Monoclinic C2N2Te4 from first principles

This crystal was modelled from C2N2S4 (P21/c) by replacing S by Te.

Structure relaxed by rVV10 in our DFT code. Also run on that structure: the hybrid HSE06+D3(BJ) (VASP). Relaxed separately: the machine-learned potential PET-MAD-S 1.6+D3(BJ).

Computing times, on virtual CPUs of a shared AMD EPYC server
Method | k-points | One run
rVV10 (our DFT code) | 3×3×2 | 1.8 min on 2 CPUs
r2SCAN+D3(BJ) (GPAW) | 3×3×2 | not given
HISS (our DFT code) | 2×2×1 | 50 s on 4 CPUs
HSE06+D3(BJ) (VASP) | 2×2×2 | not given
PET-MAD-S 1.6+D3(BJ) | n/a | under 1 s on 1 CPU
One run is the wall time to compute the 32-atom cell from scratch, at fixed geometry with those k-points, plus any analysis of its bands, orbitals and charges, which differs between methods. Semilocal runs correct the energies, forces and stresses of HSE06+D3(BJ) (VASP) for a coarse k-mesh, and a single run's time leaves them out.

Spin-orbit coupling is left out of the properties listed below, though the crystal holds Te. The formation energy's elemental references include diamond-cubic C. The HSE06+D3(BJ) k-mesh is coarse, which can put its gap about 0.05 eV off.

Property | rVV10 | HSE06+D3(BJ) | PET-MAD-S 1.6+D3(BJ)
Band gap (eV) | 0.98 | 1.79 | n/a
Formation energy (eV/atom) | 0.440 | n/a | 0.439
Volume per atom (Å³) | 28.99 | n/a | 29.08
Bulk modulus (GPa) | 11 | n/a | 10
Harmonic-mean electron mass (m_e) | 0.965 | 0.912 | n/a
Harmonic-mean hole mass (m_e) | 0.69 | 0.74 | n/a

In rVV10 the valence edge is mainly Te p; the conduction edge is mainly Te p.

At 0 K, rVV10 finds no imaginary vibration at the zone centre. In rVV10 it is unstable against its elements.

Monoclinic, P21/c (No. 14), with a = 9.493 Å, b = 9.172 Å, c = 11.463 Å, β = 111.7°
C 4e (0.122, 0.361, 0.4081), 4e (0.335, 0.435, 0.1965)
N 4e (0.204, 0.462, 0.4341), 4e (0.216, 0.422, 0.1148)
Te 4e (0.025, 0.683, 0.1269), 4e (0.783, 0.294, 0.1386), 4e (0.282, 0.059, 0.2808), 4e (0.536, 0.463, 0.3524)